BeMg2S2Se (P3m1)

This crystal was built from BeCd2S2Se (P3m1; itself made from CdS by substitution) by replacing Cd by Zn, then replacing Zn by Mg.

Method
Structure relaxed by PBE in the program VASP. Also run on that structure: the hybrid PBE0@PBE (GPAW). Relaxed separately: the machine-learned potential MACE-MPA-0 and r2SCAN (VASP).

Computing times, on virtual CPUs of a shared server
Method | k-points | One run
PBE (VASP) | 12×12×4 | not given
r2SCAN (VASP) | 12×12×4 | not given
PBE0@PBE (GPAW) | 7×7×2 | 1.9 min on 2 CPUs
MACE-MPA-0 | n/a | under 1 s on 1 CPU
One run is the wall time to compute the 6-atom cell from scratch, at fixed geometry with those k-points, plus any analysis of its bands, orbitals and charges, which differs between methods.

The formation energy's elemental references include the S8 molecule.

Structure
The crystal is trigonal (P3m1). Its primitive cell in POSCAR format:
BeMg2S2Se
1.0
3.8894 0 0
-1.9447 3.3683 0
0 0 9.7416
Be S Se Mg
1 2 1 2
Direct
0.6667 0.3333 0.6598
0 0 0.7239
0.6667 0.3333 0.4465
0.3333 0.6667 0.0906
0 0 0.976
0.3333 0.6667 0.3533

Be has 4 S at 2.08 to 2.33 Å.

Properties
Property | Method and value
Band gap (eV) | PBE gives 2.51, PBE0@PBE gives 4.17, r2SCAN gives 3.16
Formation energy (eV/atom) | PBE gives −1.111, MACE-MPA-0 gives −1.095
Volume per atom (Å³) | PBE gives 21.27, MACE-MPA-0 gives 21.63, r2SCAN gives 20.90
Bulk modulus (GPa) | MACE-MPA-0 gives 55
Harmonic-mean electron mass (m_e) | PBE gives 0.260
Harmonic-mean hole mass (m_e) | PBE gives 0.58

In PBE the gap is direct; the valence edge is mainly Se p.

Stability
At 0 K, MACE-MPA-0 finds no imaginary vibration in a supercell of 24 atoms.